Computed properties of AuNiPdIn (P3m1)

This crystal was derived from AgCuPdSn (P3m1; itself made from Ag3Sn by substitution) by replacing Cu by Ni, then replacing Ag by Au, then replacing Sn by In.

VASP relaxed the cell in PBEsol, with PBE PAW potentials (Ni, Pd, In_d, Au), a 500 eV cutoff, Gaussian smearing of 0.1 eV. That geometry also served for LAK (VASP).

Computing times, on virtual CPUs of a shared server
Method | k-points | One run
PBEsol (VASP) | 13×13×4 | 49 s on 1 CPU
LAK (VASP) | 13×13×4 | 6 min on 1 CPU
One run is the wall time to compute the 4-atom cell from scratch, at fixed geometry with those k-points, plus any analysis of its bands, orbitals and charges, which differs between methods.

A machine-learned potential finds that this structure, once disturbed, distorts and gains at least 156 meV per atom. The density of states is a broadened average over interpolated bands, and can be 20% or more from the value at the Fermi level itself. The orbitals' densities at the program's own Fermi level add up to more than the PBEsol density of states. Two such values in three are over 10% too low, and some by half. In a related crystal, the mean Fermi velocity still moved on a denser k-mesh. The properties listed below are for a state with no moment on Ni. The Fermi velocity is from interpolated bands, which at times puts it 10 to 20% too low.

The crystal is trigonal (P3m1). Its primitive cell in extended XYZ format, in Å:
4
Lattice="2.9246 0 0 -1.4623 2.5328 0 0 0 8.5589" pbc="T T T"
Ni 1.462 0.844 2.162
Pd 0 0 4.115
Au 1.462 0.844 6.371
In 0 0 0.19

Property | Method and value
Formation energy (eV/atom) | PBEsol gives 0.099
Volume per atom (Å³) | PBEsol gives 15.85
Density of states at E_F (states/eV per atom) | PBEsol gives 0.86, LAK gives 0.72
Mean Fermi velocity (10⁵ m/s) | PBEsol gives 3.2, LAK gives 3.7

It has no band gap in PBEsol, and the states at the Fermi level are mainly Ni d and Pd d. The machine-learned potential MACE-MPA-0 has no result, as its cell changes shape by over a third as it relaxes.

In PBEsol it is unstable against its elements.